Computed properties of CdHgOTe (I212121)

CdHgOTe was modelled from Cd2OTe (I-42d) by making a 1 + 1 superlattice of Cd and Hg (001) planes (on the ordered crystal's own axes).

Structure relaxed by r2SCAN in the program VASP. Also run on that structure: TASK (VASP). Relaxed separately: PBEsol (GPAW) and the machine-learned potential SevenNet-l3i5.

Computing times, on virtual CPUs of a shared Intel Xeon server
Method | k-points | One run
r2SCAN (VASP) | 4×4×4 | not given
PBEsol (GPAW) | 4×4×4 | 4.3 min on 2 CPUs
TPSS (VASP) | 4×4×4 | not given
TASK (VASP) | 4×4×4 | not given
HSE06 (VASP) | 3×3×3 | not given
SevenNet-l3i5 | n/a | under 1 s on 1 CPU
One run is the wall time to compute the 8-atom cell from scratch, at fixed geometry with those k-points, plus any analysis of its bands, orbitals and charges, which differs between methods.

Optical values are for the mean permittivity over polarisations, from direct transitions, broadened by 0.1 eV or more, and lack excitons, local fields and phonons. They have a k-mesh of their own (6×6×6), which can leave them a few per cent off. In tests on known crystals, the index and extinction at 193 nm were typically 0.1 off, and at times 0.6. TASK is a meta-GGA for band gaps, whose exchange depends strongly on the kinetic energy density, with LDA correlation.

The crystal is orthorhombic, I212121 (No. 24), with a = 5.847 Å, b = 5.861 Å, c = 11.491 Å. Its sites are O 4c (0, 1/4, 0.3803); Hg 4a (0.173, 0, 1/4); Cd 4b (1/4, 0.595, 0); Te 4c (0, 1/4, 0.8795). Cd has 2 O at 2.20 and 2 Te at 2.85 Å; Hg has 2 O at 2.33 and 2 Te at 2.83 Å.

Property | r2SCAN | PBEsol | SevenNet-l3i5 | TASK
Formation energy (eV/atom) | −0.477 | −0.397 | −0.402 | n/a
Volume per atom (Å³) | 24.61 | 23.87 | 25.16 | n/a
Reflectance at 589 nm (%) | 35.2 | 37.3 | n/a | 29.2
Refractive index at 589 nm | 3.10 | 2.97 | n/a | 3.10
Extinction coefficient at 193 nm | 1.82 | 1.84 | n/a | 1.26
Bulk modulus (GPa) | n/a | n/a | 60 | n/a

It has no band gap in r2SCAN.

At 0 K, PBEsol in the program VASP finds no imaginary vibration at the zone centre.